Computed properties of Ge4PN3O2 (P1)

Ge4PN3O2 was modelled from Si2N2O (Cmc21) by replacing Si by Ge, then replacing 25% of the N by P in an ordered pattern.

Method
Quantum ESPRESSO relaxed the cell in PBEsol, with GBRV 1.5 ultrasoft PBEsol pseudopotentials, cutoffs of 40 Ry for the orbitals and 320 Ry for the density, and Gaussian smearing of 0.02 eV. That geometry also served for the hybrid HSE06 (VASP). A copy was also relaxed with the machine-learned potential SevenNet-l3i5.

Computing times, on virtual CPUs of a shared server
Method | k-points | One run
PBEsol (Quantum ESPRESSO) | 6×6×5 | 2.8 min on 8 CPUs
HSE06 (VASP) | 3×3×3 | not given
SevenNet-l3i5 | n/a | under 1 s on 1 CPU
One run is the wall time to compute the 10-atom cell from scratch, at fixed geometry with those k-points, plus any analysis of its bands, orbitals and charges, which differs between methods.

The formation energy's elemental references include orthorhombic P.

Structure
data_Ge4PN3O2
_symmetry_space_group_name_H-M 'P1'
_symmetry_Int_Tables_number 1
_cell_length_a 5.368
_cell_length_b 5.394
_cell_length_c 5.746
_cell_angle_alpha 64.03
_cell_angle_beta 87.27
_cell_angle_gamma 87.38
loop_
_atom_site_label
_atom_site_fract_x
_atom_site_fract_y
_atom_site_fract_z
P1 0.663 0.9417 0.338
N1 0.1193 0.9175 0.6703
N2 0.1231 0.3496 0.079
N3 0.6195 0.6788 0.9496
O1 0.1527 0.7783 0.2196
O2 0.723 0.2942 0.7314
Ge1 0.2469 0.0199 0.3338
Ge2 0.7788 0.9886 0.6916
Ge3 0.787 0.3471 0.0124
Ge4 0.2721 0.6844 0.9743

Properties
Band gap (eV): PBEsol gives 2.31, HSE06 gives 3.65
Formation energy (eV/atom): PBEsol gives −0.512, SevenNet-l3i5 gives −0.420
Volume per atom (Å³): PBEsol gives 14.93, SevenNet-l3i5 gives 15.72
Bulk modulus (GPa): SevenNet-l3i5 gives 56

In PBEsol the gap is nearly direct; the valence edge is mainly N p and P p; the conduction edge is mainly Ge s and N s.

Stability
At 0 K, SevenNet-l3i5 finds no imaginary vibration in a supercell of 80 atoms.